Relaxed structures: TiSnSe4

In TiSnSe4, every Sn atom was replaced by Mo or Hf. Each began in the structure of TiSnSe4, and the atoms and the lattice relaxed within its symmetry.

TiSnSe4 (P-3m1), relaxed in rev-vdW-DF2 (VASP):
{"group": "P-3m1", "cell": {"a": 3.71, "c": 12.093}, "sites": [["Se", "2d", "1/3", "2/3", 0.1364], ["Se", "2d", "1/3", "2/3", 0.6216], ["Sn", "1a", 0, 0, 0], ["Ti", "1b", 0, 0, 0.5]]}

TiSnSe4 (P-3m1), relaxed in r2SCAN+rVV10 (VASP):
{"group": "P-3m1", "cell": {"a": 3.702, "c": 12.32}, "sites": [["Se", "2d", "1/3", "2/3", 0.1312], ["Se", "2d", "1/3", "2/3", 0.6184], ["Sn", "1a", 0, 0, 0], ["Ti", "1b", 0, 0, 0.5]]}

TiMoSe4 (P-3m1), unstable to distortion according to a learned potential, relaxed in rev-vdW-DF2 (VASP):
{"group": "P-3m1", "cell": {"a": 3.414, "c": 12.287}, "sites": [["Mo", "1a", 0, 0, 0], ["Se", "2d", "1/3", "2/3", 0.1342], ["Se", "2d", "1/3", "2/3", 0.6298], ["Ti", "1b", 0, 0, 0.5]]}

TiMoSe4 (P-3m1), unstable to distortion according to a learned potential, relaxed in r2SCAN+rVV10 (VASP):
{"group": "P-3m1", "cell": {"a": 3.445, "c": 12.345}, "sites": [["Mo", "1a", 0, 0, 0], ["Se", "2d", "1/3", "2/3", 0.1306], ["Se", "2d", "1/3", "2/3", 0.6267], ["Ti", "1b", 0, 0, 0.5]]}

TiHfSe4 (P-3m1), relaxed in rev-vdW-DF2 (VASP):
{"group": "P-3m1", "cell": {"a": 3.636, "c": 12.115}, "sites": [["Hf", "1a", 0, 0, 0], ["Se", "2d", "1/3", "2/3", 0.1342], ["Se", "2d", "1/3", "2/3", 0.6239], ["Ti", "1b", 0, 0, 0.5]]}

TiHfSe4 (P-3m1), relaxed in r2SCAN+rVV10 (VASP):
{"group": "P-3m1", "cell": {"a": 3.659, "c": 12.27}, "sites": [["Hf", "1a", 0, 0, 0], ["Se", "2d", "1/3", "2/3", 0.13], ["Se", "2d", "1/3", "2/3", 0.6203], ["Ti", "1b", 0, 0, 0.5]]}
